Relaxed structures: TiC

Biaxial strain was applied to TiC in the (001) plane. Positive strain is tensile. The atoms and the rest of the lattice relaxed, so that the only stress is the imposed one.

TiC (Fm-3m), relaxed in rev-vdW-DF2 (VASP):
{"group": "Fm-3m", "cell": {"a": 4.319}, "sites": [["C", "4b", 0, 0, 0.5], ["Ti", "4a", 0, 0, 0]]}

TiC (Fm-3m), -1.2% biaxial strain in the (001) plane, relaxed in PBEsol (our DFT code):
{"group": "I4/mmm", "cell": {"a": 2.999, "c": 4.317}, "sites": [["C", "2b", 0, 0, 0.5], ["Ti", "2a", 0, 0, 0]]}

TiC (Fm-3m), -1.2% biaxial strain in the (001) plane, relaxed in rev-vdW-DF2 (VASP):
{"group": "I4/mmm", "cell": {"a": 3.017, "c": 4.342}, "sites": [["C", "2b", 0, 0, 0.5], ["Ti", "2a", 0, 0, 0]]}

TiC (Fm-3m), -1.2% biaxial strain in the (001) plane, relaxed in r2SCAN (our DFT code):
{"group": "I4/mmm", "cell": {"a": 3.023, "c": 4.354}, "sites": [["C", "2b", 0, 0, 0.5], ["Ti", "2a", 0, 0, 0]]}

TiC (Fm-3m), -1.2% biaxial strain in the (001) plane, relaxed in PBE (CP2K):
{"group": "I4/mmm", "cell": {"a": 3.029, "c": 4.362}, "sites": [["C", "2b", 0, 0, 0.5], ["Ti", "2a", 0, 0, 0]]}

TiC (Fm-3m), +1.2% biaxial strain in the (001) plane, relaxed in PBEsol (our DFT code):
{"group": "I4/mmm", "cell": {"a": 3.072, "c": 4.27}, "sites": [["C", "2b", 0, 0, 0.5], ["Ti", "2a", 0, 0, 0]]}

TiC (Fm-3m), +1.2% biaxial strain in the (001) plane, relaxed in rev-vdW-DF2 (VASP):
{"group": "I4/mmm", "cell": {"a": 3.09, "c": 4.296}, "sites": [["C", "2b", 0, 0, 0.5], ["Ti", "2a", 0, 0, 0]]}

TiC (Fm-3m), +1.2% biaxial strain in the (001) plane, relaxed in r2SCAN (our DFT code):
{"group": "I4/mmm", "cell": {"a": 3.097, "c": 4.303}, "sites": [["C", "2b", 0, 0, 0.5], ["Ti", "2a", 0, 0, 0]]}

TiC (Fm-3m), +1.2% biaxial strain in the (001) plane, relaxed in PBE (CP2K):
{"group": "I4/mmm", "cell": {"a": 3.103, "c": 4.311}, "sites": [["C", "2b", 0, 0, 0.5], ["Ti", "2a", 0, 0, 0]]}

TiC (Fm-3m), +2.4% biaxial strain in the (001) plane, relaxed in PBEsol (our DFT code):
{"group": "I4/mmm", "cell": {"a": 3.109, "c": 4.249}, "sites": [["C", "2b", 0, 0, 0.5], ["Ti", "2a", 0, 0, 0]]}

TiC (Fm-3m), +2.4% biaxial strain in the (001) plane, relaxed in rev-vdW-DF2 (VASP):
{"group": "I4/mmm", "cell": {"a": 3.127, "c": 4.275}, "sites": [["C", "2b", 0, 0, 0.5], ["Ti", "2a", 0, 0, 0]]}

TiC (Fm-3m), +2.4% biaxial strain in the (001) plane, relaxed in r2SCAN (our DFT code):
{"group": "I4/mmm", "cell": {"a": 3.134, "c": 4.279}, "sites": [["C", "2b", 0, 0, 0.5], ["Ti", "2a", 0, 0, 0]]}

TiC (Fm-3m), +2.4% biaxial strain in the (001) plane, relaxed in PBE (CP2K):
{"group": "I4/mmm", "cell": {"a": 3.14, "c": 4.288}, "sites": [["C", "2b", 0, 0, 0.5], ["Ti", "2a", 0, 0, 0]]}

TiC (Fm-3m), +2.4% biaxial strain in the (001) plane, other dimensions held, relaxed in PBEsol (our DFT code):
{"group": "I4/mmm", "cell": {"a": 3.109, "c": 4.293}, "sites": [["C", "2b", 0, 0, 0.5], ["Ti", "2a", 0, 0, 0]]}

TiC (Fm-3m), +2.4% biaxial strain in the (001) plane, other dimensions held, relaxed in rev-vdW-DF2 (VASP):
{"group": "I4/mmm", "cell": {"a": 3.127, "c": 4.319}, "sites": [["C", "2b", 0, 0, 0.5], ["Ti", "2a", 0, 0, 0]]}

TiC (Fm-3m), +2.4% biaxial strain in the (001) plane, other dimensions held, relaxed in r2SCAN (our DFT code):
{"group": "I4/mmm", "cell": {"a": 3.134, "c": 4.328}, "sites": [["C", "2b", 0, 0, 0.5], ["Ti", "2a", 0, 0, 0]]}

TiC (Fm-3m), +2.4% biaxial strain in the (001) plane, other dimensions held, relaxed in PBE (CP2K):
{"group": "I4/mmm", "cell": {"a": 3.14, "c": 4.336}, "sites": [["C", "2b", 0, 0, 0.5], ["Ti", "2a", 0, 0, 0]]}
